Relaxed structures: KSb4F13

One point defect at a time was put into KSb4F13: F vacancy (site 3 of 4); F vacancy (site 4 of 4); Sb vacancy. The perfect cell has 36 atoms. Its lattice was held, and the atoms relaxed.

KSb4F13 (I-4), relaxed in HSE06:
{"group": "I-4", "cell": {"a": 9.843, "c": 6.379}, "sites": [["F", "2c", 0, 0.5, 0.25], ["F", "8g", 0.0696, 0.1536, 0.662], ["F", "8g", 0.0879, 0.6307, 0.9018], ["F", "8g", 0.0956, 0.2321, 0.2693], ["K", "2a", 0, 0, 0], ["Sb", "8g", 0.0177, 0.7018, 0.4955]]}

KSb4F13 (I-4), relaxed in PBEsol:
{"group": "I-4", "cell": {"a": 9.476, "c": 6.329}, "sites": [["F", "2c", 0, 0.5, 0.25], ["F", "8g", 0.0782, 0.1477, 0.6639], ["F", "8g", 0.0793, 0.6363, 0.8986], ["F", "8g", 0.1033, 0.2327, 0.2705], ["K", "2a", 0, 0, 0], ["Sb", "8g", 0.022, 0.7015, 0.4988]]}

KSb4F13 (I-4), relaxed in r2SCAN:
{"group": "I-4", "cell": {"a": 9.553, "c": 6.371}, "sites": [["F", "2c", 0, 0.5, 0.25], ["F", "8g", 0.0709, 0.15, 0.6634], ["F", "8g", 0.0845, 0.6325, 0.9032], ["F", "8g", 0.096, 0.23, 0.2715], ["K", "2a", 0, 0, 0], ["Sb", "8g", 0.024, 0.7021, 0.4971]]}

A neutral F vacancy (site 3 of 4) in KSb4F13 (I-4), 36-atom cell, spin-polarized, relaxed in HSE06:
35
Lattice="0 0 -6.3794 0 9.8435 0 9.8435 0 0" pbc="T T T"
Sb 4.879 1.866 -6.297
Sb 1.973 4.801 -6.306
F 6.179 8.914 -5.8
F 5.606 6.361 -5.357
F 4.156 3.405 -5.264
F 7.261 4.003 -4.97
F 2.678 5.928 -4.892
F 0.153 4.98 -4.79
F 8.953 7.582 -4.697
F 0.999 2.3 -4.649
F 8.37 0.672 -4.193
F 1.536 9.167 -4.217
F 4.046 8.541 -3.857
F 5.829 1.272 -3.785
Sb 9.729 2.976 -3.211
K 4.879 4.863 -3.162
Sb 0.228 6.955 -3.244
Sb 6.952 9.637 -3.172
Sb 2.988 0.172 -3.123
F 1.35 4.082 -2.558
F 8.621 5.805 -2.608
F 9.142 8.36 -2.197
F 0.695 1.551 -2.126
F 7.528 0.849 -1.666
F 2.234 8.956 -1.694
F 4.727 9.797 -1.677
F 5.821 7.176 -1.489
F 3.883 2.63 -1.422
F 6.484 4.3 -1.143
F 3.443 5.659 -0.985
F 9.036 3.697 -0.664
F 0.9 6.278 -0.627
Sb 7.846 5.128 -0.045
Sb 4.71 7.759 -0.017
K 9.788 9.824 -0.004

A neutral F vacancy (site 3 of 4) in KSb4F13 (I-4), 36-atom cell, spin-polarized, relaxed in PBEsol:
35
Lattice="0 0 -6.3285 0 9.4756 0 9.4756 0 0" pbc="T T T"
Sb 1.919 4.559 -6.322
Sb 4.529 7.514 -6.321
Sb 4.726 1.748 -6.216
F 6.038 8.679 -5.692
F 5.466 6.096 -5.282
F 3.903 3.325 -5.227
F 6.996 3.764 -4.891
F 2.563 5.777 -4.904
F 0.085 4.751 -4.743
F 1.008 2.207 -4.648
F 8.53 7.279 -4.646
F 8.089 0.745 -4.154
F 1.405 8.792 -4.22
F 5.521 1.325 -3.753
F 3.962 8.222 -3.839
Sb 9.309 2.862 -3.197
K 4.756 4.664 -3.155
Sb 0.239 6.666 -3.199
Sb 2.826 0.254 -3.144
Sb 6.657 9.27 -3.124
F 8.231 5.489 -2.558
F 1.345 3.995 -2.544
F 0.774 1.411 -2.152
F 8.73 8.078 -2.153
F 2.182 8.573 -1.698
F 7.267 0.924 -1.644
F 4.675 9.459 -1.614
F 3.615 2.467 -1.384
F 5.722 6.932 -1.445
F 6.181 4.016 -1.099
F 3.384 5.495 -1.036
F 8.774 3.462 -0.666
F 0.787 6.068 -0.67
K 9.36 0.009 -0.01
Sb 7.561 4.932 -0.039

A neutral F vacancy (site 3 of 4) in KSb4F13 (I-4), 36-atom cell, spin-polarized, relaxed in r2SCAN:
35
Lattice="0 0 -6.3709 0 9.5534 0 9.5534 0 0" pbc="T T T"
Sb 4.793 1.806 -6.289
Sb 1.923 4.59 -6.338
F 6.07 8.677 -5.792
F 4.004 3.354 -5.278
F 5.432 6.153 -5.34
F 7.005 3.855 -4.94
F 2.593 5.755 -4.92
F 0.073 4.805 -4.769
F 0.95 2.214 -4.659
F 8.662 7.369 -4.663
F 8.169 0.674 -4.17
F 1.456 8.907 -4.245
F 5.652 1.3 -3.759
F 3.966 8.29 -3.838
Sb 2.879 0.246 -3.165
Sb 9.367 2.871 -3.211
K 4.77 4.72 -3.169
Sb 0.254 6.723 -3.226
Sb 6.74 9.325 -3.14
F 1.31 3.99 -2.579
F 8.322 5.592 -2.592
F 0.72 1.454 -2.152
F 8.872 8.132 -2.17
F 7.357 0.862 -1.658
F 2.185 8.703 -1.721
F 4.694 9.541 -1.662
F 5.674 6.951 -1.474
F 3.732 2.545 -1.413
F 6.252 4.12 -1.112
F 3.369 5.491 -1.021
F 8.792 3.534 -0.632
F 0.828 6.096 -0.627
Sb 7.61 4.997 -0.021
Sb 4.546 7.567 -0.014
K 9.469 9.55 -0.006

A neutral F vacancy (site 4 of 4) in KSb4F13 (I-4), 36-atom cell, spin-polarized, relaxed in HSE06:
35
Lattice="0 0 -6.3794 0 9.8435 0 9.8435 0 0" pbc="T T T"
K 9.81 0.086 -6.372
Sb 5.142 2.039 -6.363
Sb 2.055 4.881 -6.269
Sb 7.9 5.054 -6.297
F 3.665 0.894 -5.757
F 6.221 8.958 -5.737
F 4.267 3.452 -5.316
F 5.478 6.43 -5.307
F 7.205 3.952 -4.852
F 9.678 4.931 -4.89
F 0.856 2.259 -4.747
F 8.864 7.597 -4.607
F 8.311 0.696 -4.192
F 1.493 9.175 -4.236
F 5.771 1.28 -3.784
F 4.009 8.527 -3.842
Sb 2.927 0.173 -3.182
Sb 9.658 2.901 -3.244
Sb 0.147 6.911 -3.187
K 5.113 4.855 -3.105
Sb 6.886 9.654 -3.133
F 1.289 4.07 -2.771
F 8.528 5.788 -2.576
F 0.735 1.504 -2.204
F 9.191 8.318 -2.093
F 7.559 0.914 -1.689
F 2.278 8.91 -1.733
F 4.979 9.762 -1.627
F 4.054 2.638 -1.464
F 5.914 7.168 -1.44
F 3.442 5.671 -1.073
F 6.422 4.137 -0.94
F 0.828 6.189 -0.744
F 8.963 3.591 -0.646
Sb 4.758 7.88 -0.061

A neutral F vacancy (site 4 of 4) in KSb4F13 (I-4), 36-atom cell, spin-polarized, relaxed in PBEsol:
35
Lattice="0 0 -6.3285 0 9.4756 0 9.4756 0 0" pbc="T T T"
Sb 7.582 4.927 -6.29
Sb 1.971 4.641 -6.21
F 3.448 0.752 -5.69
F 6.029 8.699 -5.674
F 4.017 3.344 -5.286
F 5.389 6.112 -5.277
F 6.934 3.741 -4.846
F 9.375 4.773 -4.781
F 0.934 2.228 -4.69
F 8.449 7.301 -4.548
F 8.067 0.735 -4.203
F 1.387 8.739 -4.217
F 5.482 1.269 -3.792
F 3.943 8.136 -3.812
Sb 2.827 0.196 -3.173
Sb 9.277 2.842 -3.197
Sb 6.654 9.25 -3.157
K 4.862 4.647 -3.115
Sb 0.183 6.655 -3.127
F 1.302 4.025 -2.675
F 8.162 5.494 -2.503
F 0.781 1.414 -2.178
F 8.748 8.078 -2.067
F 7.27 0.962 -1.708
F 2.184 8.501 -1.722
F 4.745 9.426 -1.584
F 3.804 2.512 -1.466
F 5.753 6.924 -1.44
F 3.37 5.521 -1.064
F 6.136 3.942 -0.99
F 0.735 6.039 -0.699
F 8.714 3.439 -0.645
K 0.018 0.1 -0.007
Sb 4.964 1.909 0
Sb 4.533 7.57 -0.039

A neutral F vacancy (site 4 of 4) in KSb4F13 (I-4), 36-atom cell, spin-polarized, relaxed in r2SCAN:
35
Lattice="0 0 -6.3709 0 9.5534 0 9.5534 0 0" pbc="T T T"
Sb 5.039 1.944 -6.365
Sb 2 4.683 -6.255
Sb 7.652 4.979 -6.31
F 3.53 0.812 -5.749
F 6.053 8.714 -5.737
F 4.135 3.352 -5.307
F 5.342 6.187 -5.314
F 6.965 3.834 -4.879
F 9.419 4.805 -4.829
F 0.86 2.205 -4.707
F 8.606 7.386 -4.602
F 8.106 0.674 -4.222
F 1.423 8.893 -4.241
F 5.577 1.251 -3.774
F 3.939 8.268 -3.809
Sb 2.839 0.231 -3.182
Sb 9.317 2.833 -3.221
Sb 0.206 6.704 -3.182
Sb 6.704 9.306 -3.157
K 4.928 4.698 -3.128
F 1.263 3.988 -2.715
F 8.262 5.592 -2.567
F 0.708 1.428 -2.189
F 8.9 8.114 -2.107
F 7.367 0.894 -1.719
F 2.187 8.643 -1.741
F 4.806 9.494 -1.589
F 3.91 2.564 -1.45
F 5.73 6.951 -1.443
F 3.362 5.503 -1.103
F 6.211 4.028 -0.98
F 0.77 6.041 -0.704
F 8.743 3.492 -0.62
Sb 4.553 7.64 -0.054
K 9.549 0.07 -0.003

A neutral Sb vacancy in KSb4F13 (I-4), 36-atom cell, spin-polarized, relaxed in HSE06:
35
Lattice="0 0 -6.3794 0 9.8435 0 9.8435 0 0" pbc="T T T"
Sb 1.914 4.765 -6.32
Sb 7.717 5.191 -6.289
K 0.892 0.002 -6.117
F 3.283 1.224 -5.992
F 5.252 6.506 -5.792
F 4.125 3.644 -5.486
F 5.113 9.096 -5.191
F 2.607 5.813 -4.859
F 7.02 4.174 -4.788
F 0.926 2.342 -4.461
F 9.725 5.35 -4.489
F 8.33 7.507 -4.266
F 8.558 0.662 -4.169
F 1.063 8.065 -4.179
F 6.017 1.482 -3.801
K 4.728 4.831 -3.228
Sb 9.758 6.889 -3.154
Sb 7.033 9.816 -3.163
Sb 9.64 2.812 -2.981
F 1.167 4.077 -2.396
F 8.353 5.795 -2.264
F 5.048 7.213 -2.07
F 9.291 8.396 -2.011
F 0.658 1.496 -1.892
F 7.603 1.084 -1.701
F 4.099 2.722 -1.664
F 4.935 9.738 -1.414
F 3.248 5.457 -1.13
F 6.371 4.265 -0.987
F 0.777 6.243 -0.562
F 6.874 8.246 -0.538
Sb 4.995 8.09 -0.405
F 8.911 3.724 -0.337
F 3.135 8.122 -0.324
Sb 4.922 2.128 -0.04

A neutral Sb vacancy in KSb4F13 (I-4), 36-atom cell, spin-polarized, relaxed in PBEsol:
35
Lattice="0 0 -6.3285 0 9.4756 0 9.4756 0 0" pbc="T T T"
Sb 1.832 4.521 -6.322
Sb 7.479 5.006 -6.249
K 0.756 0.013 -6.054
F 3.131 1.124 -5.848
F 5.078 6.145 -5.712
F 3.915 3.566 -5.42
F 4.891 8.715 -5.073
F 6.784 3.92 -4.762
F 2.425 5.634 -4.835
F 9.311 5.063 -4.558
F 0.911 2.352 -4.496
F 8.109 7.292 -4.313
F 8.299 0.667 -4.119
F 1.222 7.866 -3.951
F 5.749 1.435 -3.742
K 4.595 4.567 -3.181
Sb 9.472 6.601 -3.092
Sb 6.783 9.38 -3.084
Sb 9.216 2.748 -2.991
F 1.119 4.109 -2.44
F 7.93 5.545 -2.305
F 4.931 6.929 -2.091
F 8.872 8.135 -1.989
F 0.726 1.492 -1.904
F 7.351 1.076 -1.632
F 3.86 2.593 -1.609
F 4.736 9.414 -1.404
F 3.174 5.323 -1.144
F 6.103 4.02 -0.987
F 0.641 6.057 -0.668
F 6.678 7.948 -0.475
F 8.659 3.508 -0.422
Sb 4.782 7.742 -0.379
F 2.909 7.815 -0.342
Sb 4.782 2.028 0

A neutral Sb vacancy in KSb4F13 (I-4), 36-atom cell, spin-polarized, relaxed in r2SCAN:
35
Lattice="0 0 -6.3709 0 9.5534 0 9.5534 0 0" pbc="T T T"
Sb 1.87 4.558 -6.344
Sb 7.526 5.064 -6.314
K 0.738 0.008 -6.14
F 3.146 1.203 -5.951
F 5.097 6.258 -5.703
F 4.033 3.599 -5.485
F 4.843 8.835 -5.104
F 2.488 5.64 -4.857
F 6.835 4.012 -4.823
F 9.428 5.124 -4.552
F 0.896 2.307 -4.5
F 8.162 7.317 -4.338
F 8.323 0.624 -4.156
F 1.156 7.902 -4.122
F 5.813 1.466 -3.715
K 4.631 4.656 -3.223
Sb 9.552 6.663 -3.175
Sb 6.813 9.469 -3.121
Sb 9.311 2.759 -3.011
F 1.14 4.062 -2.456
F 8.077 5.598 -2.341
F 5 6.963 -2.006
F 8.994 8.156 -2.029
F 0.693 1.481 -1.929
F 7.425 1.019 -1.657
F 3.95 2.638 -1.641
F 4.729 9.467 -1.396
F 3.195 5.339 -1.132
F 6.166 4.116 -1.016
F 0.695 6.054 -0.583
F 8.691 3.564 -0.394
F 6.686 8.089 -0.395
Sb 4.806 7.834 -0.341
F 2.939 7.855 -0.333
Sb 4.818 2.052 -0.03
